Relaxed structures: BaPbHf2O6

Biaxial strain was applied to BaPbHf2O6 in the (001) plane. Positive strain is tensile. The atoms and the rest of the lattice relaxed, so that the only stress is the imposed one.

BaPbHf2O6 (P4/mmm), -1.6% biaxial strain in the (001) plane, relaxed in PBEsol (VASP):
{"group": "P4/mmm", "cell": {"a": 4.066, "c": 8.33}, "sites": [["Ba", "1a", 0, 0, 0], ["Hf", "2h", 0.5, 0.5, 0.2527], ["O", "1c", 0.5, 0.5, 0], ["O", "1d", 0.5, 0.5, 0.5], ["O", "4i", 0, 0.5, 0.2515], ["Pb", "1b", 0, 0, 0.5]]}

BaPbHf2O6 (P4/mmm), -0.8% biaxial strain in the (001) plane, relaxed in PBEsol (VASP):
{"group": "P4/mmm", "cell": {"a": 4.099, "c": 8.293}, "sites": [["Ba", "1a", 0, 0, 0], ["Hf", "2h", 0.5, 0.5, 0.2527], ["O", "1c", 0.5, 0.5, 0], ["O", "1d", 0.5, 0.5, 0.5], ["O", "4i", 0, 0.5, 0.2516], ["Pb", "1b", 0, 0, 0.5]]}

BaPbHf2O6 (P4/mmm), +0.8% biaxial strain in the (001) plane, relaxed in PBEsol (VASP):
{"group": "P4/mmm", "cell": {"a": 4.165, "c": 8.226}, "sites": [["Ba", "1a", 0, 0, 0], ["Hf", "2h", 0.5, 0.5, 0.2527], ["O", "1c", 0.5, 0.5, 0], ["O", "1d", 0.5, 0.5, 0.5], ["O", "4i", 0, 0.5, 0.2518], ["Pb", "1b", 0, 0, 0.5]]}

BaPbHf2O6 (P4/mmm), +1.6% biaxial strain in the (001) plane, relaxed in PBEsol (VASP):
{"group": "P4/mmm", "cell": {"a": 4.198, "c": 8.195}, "sites": [["Ba", "1a", 0, 0, 0], ["Hf", "2h", 0.5, 0.5, 0.2527], ["O", "1c", 0.5, 0.5, 0], ["O", "1d", 0.5, 0.5, 0.5], ["O", "4i", 0, 0.5, 0.2519], ["Pb", "1b", 0, 0, 0.5]]}

BaPbHf2O6 (P4/mmm), +1.6% biaxial strain in the (001) plane, other dimensions held, relaxed in PBEsol (VASP):
{"group": "P4/mmm", "cell": {"a": 4.198, "c": 8.259}, "sites": [["Ba", "1a", 0, 0, 0], ["Hf", "2h", 0.5, 0.5, 0.2528], ["O", "1c", 0.5, 0.5, 0], ["O", "1d", 0.5, 0.5, 0.5], ["O", "4i", 0, 0.5, 0.2518], ["Pb", "1b", 0, 0, 0.5]]}
